Relaxed structures: HgBr2

Biaxial strain was applied to HgBr2 in the (001) plane. Positive strain is tensile. The atoms and the rest of the lattice relaxed, so that the only stress is the imposed one.

HgBr2 (P42/nmc), relaxed in r2SCAN+D3(BJ) (VASP):
{"group": "P4_2/nmc", "origin": 2, "cell": {"a": 4.19, "c": 11.29}, "sites": [["Br", "4d", 0.25, 0.25, 0.1059], ["Hg", "2a", 0.25, 0.75, 0.25]]}

HgBr2 (P42/nmc), relaxed in rev-vdW-DF2 (VASP):
{"group": "P4_2/nmc", "origin": 2, "cell": {"a": 4.191, "c": 11.352}, "sites": [["Br", "4d", 0.25, 0.25, 0.1037], ["Hg", "2a", 0.25, 0.75, 0.25]]}

HgBr2 (P42/nmc), -1% biaxial strain in the (001) plane, relaxed in r2SCAN+D3(BJ) (VASP):
{"group": "P4_2/nmc", "origin": 2, "cell": {"a": 4.148, "c": 11.485}, "sites": [["Br", "4d", 0.25, 0.25, 0.1063], ["Hg", "2a", 0.25, 0.75, 0.25]]}

HgBr2 (P42/nmc), -1% biaxial strain in the (001) plane, relaxed in rev-vdW-DF2 (VASP):
{"group": "P4_2/nmc", "origin": 2, "cell": {"a": 4.149, "c": 11.542}, "sites": [["Br", "4d", 0.25, 0.25, 0.1041], ["Hg", "2a", 0.25, 0.75, 0.25]]}

HgBr2 (P42/nmc), -1% biaxial strain in the (001) plane, relaxed in LDA (CP2K):
{"group": "P4_2/nmc", "origin": 2, "cell": {"a": 4.09, "c": 11.013}, "sites": [["Br", "4d", 0.25, 0.25, 0.101], ["Hg", "2a", 0.25, 0.75, 0.25]]}

HgBr2 (P42/nmc), -2% biaxial strain in the (001) plane, relaxed in r2SCAN+D3(BJ) (VASP):
{"group": "P4_2/nmc", "origin": 2, "cell": {"a": 4.106, "c": 11.673}, "sites": [["Br", "4d", 0.25, 0.25, 0.1067], ["Hg", "2a", 0.25, 0.75, 0.25]]}

HgBr2 (P42/nmc), -2% biaxial strain in the (001) plane, relaxed in rev-vdW-DF2 (VASP):
{"group": "P4_2/nmc", "origin": 2, "cell": {"a": 4.107, "c": 11.718}, "sites": [["Br", "4d", 0.25, 0.25, 0.1044], ["Hg", "2a", 0.25, 0.75, 0.25]]}

HgBr2 (P42/nmc), -2% biaxial strain in the (001) plane, relaxed in LDA (CP2K):
{"group": "P4_2/nmc", "origin": 2, "cell": {"a": 4.049, "c": 11.197}, "sites": [["Br", "4d", 0.25, 0.25, 0.1014], ["Hg", "2a", 0.25, 0.75, 0.25]]}

HgBr2 (P42/nmc), -3% biaxial strain in the (001) plane, relaxed in r2SCAN+D3(BJ) (VASP):
{"group": "P4_2/nmc", "origin": 2, "cell": {"a": 4.064, "c": 11.854}, "sites": [["Br", "4d", 0.25, 0.25, 0.107], ["Hg", "2a", 0.25, 0.75, 0.25]]}

HgBr2 (P42/nmc), -3% biaxial strain in the (001) plane, relaxed in rev-vdW-DF2 (VASP):
{"group": "P4_2/nmc", "origin": 2, "cell": {"a": 4.066, "c": 11.887}, "sites": [["Br", "4d", 0.25, 0.25, 0.1046], ["Hg", "2a", 0.25, 0.75, 0.25]]}

HgBr2 (P42/nmc), -3% biaxial strain in the (001) plane, relaxed in LDA (GPAW):
{"group": "P4_2/nmc", "origin": 2, "cell": {"a": 4.0, "c": 11.272}, "sites": [["Br", "4d", 0.25, 0.25, 0.1012], ["Hg", "2a", 0.25, 0.75, 0.25]]}

HgBr2 (P42/nmc), -3% biaxial strain in the (001) plane, other dimensions held, relaxed in r2SCAN+D3(BJ) (VASP):
{"group": "P4_2/nmc", "origin": 2, "cell": {"a": 4.064, "c": 11.29}, "sites": [["Br", "4d", 0.25, 0.25, 0.1015], ["Hg", "2a", 0.25, 0.75, 0.25]]}

HgBr2 (P42/nmc), -3% biaxial strain in the (001) plane, other dimensions held, relaxed in rev-vdW-DF2 (VASP):
{"group": "P4_2/nmc", "origin": 2, "cell": {"a": 4.066, "c": 11.352}, "sites": [["Br", "4d", 0.25, 0.25, 0.0994], ["Hg", "2a", 0.25, 0.75, 0.25]]}

HgBr2 (P42/nmc), -3% biaxial strain in the (001) plane, other dimensions held, relaxed in LDA (CP2K):
{"group": "P4_2/nmc", "origin": 2, "cell": {"a": 4.007, "c": 10.823}, "sites": [["Br", "4d", 0.25, 0.25, 0.0962], ["Hg", "2a", 0.25, 0.75, 0.25]]}
